Relaxed structures: Sc2IrAg

In Sc2IrAg, every Ir atom was replaced by Cu, Pt or Au. Each began in the structure of Sc2IrAg, and the atoms and the lattice relaxed within its symmetry.

Sc2IrAg (P4/mmm), relaxed in PBEsol (our DFT code):
{"group": "P4/mmm", "cell": {"a": 3.158, "c": 7.129}, "sites": [["Ag", "1d", 0.5, 0.5, 0.5], ["Ir", "1c", 0.5, 0.5, 0], ["Sc", "2g", 0, 0, 0.2288]]}

Sc2IrAg (P4/mmm), relaxed in OFR2 (VASP):
{"group": "P4/mmm", "cell": {"a": 3.173, "c": 7.121}, "sites": [["Ag", "1d", 0.5, 0.5, 0.5], ["Ir", "1c", 0.5, 0.5, 0], ["Sc", "2g", 0, 0, 0.2291]]}

Sc2CuAg (P4/mmm), relaxed in PBEsol (our DFT code):
{"group": "P4/mmm", "cell": {"a": 3.268, "c": 6.713}, "sites": [["Ag", "1d", 0.5, 0.5, 0.5], ["Cu", "1c", 0.5, 0.5, 0], ["Sc", "2g", 0, 0, 0.2336]]}

Sc2CuAg (P4/mmm), relaxed in OFR2 (VASP):
{"group": "P4/mmm", "cell": {"a": 3.275, "c": 6.739}, "sites": [["Ag", "1d", 0.5, 0.5, 0.5], ["Cu", "1c", 0.5, 0.5, 0], ["Sc", "2g", 0, 0, 0.2342]]}

Sc2PtAg (P4/mmm), relaxed in PBEsol (our DFT code):
{"group": "P4/mmm", "cell": {"a": 3.319, "c": 6.63}, "sites": [["Ag", "1d", 0.5, 0.5, 0.5], ["Pt", "1c", 0.5, 0.5, 0], ["Sc", "2g", 0, 0, 0.238]]}

Sc2PtAg (P4/mmm), relaxed in OFR2 (VASP):
{"group": "P4/mmm", "cell": {"a": 3.329, "c": 6.639}, "sites": [["Ag", "1d", 0.5, 0.5, 0.5], ["Pt", "1c", 0.5, 0.5, 0], ["Sc", "2g", 0, 0, 0.2383]]}

Sc2AuAg (P4/mmm), relaxed in PBEsol (our DFT code):
{"group": "P4/mmm", "cell": {"a": 3.353, "c": 6.797}, "sites": [["Ag", "1d", 0.5, 0.5, 0.5], ["Au", "1c", 0.5, 0.5, 0], ["Sc", "2g", 0, 0, 0.2457]]}

Sc2AuAg (P4/mmm), relaxed in OFR2 (VASP):
{"group": "P4/mmm", "cell": {"a": 3.359, "c": 6.811}, "sites": [["Ag", "1d", 0.5, 0.5, 0.5], ["Au", "1c", 0.5, 0.5, 0], ["Sc", "2g", 0, 0, 0.2456]]}
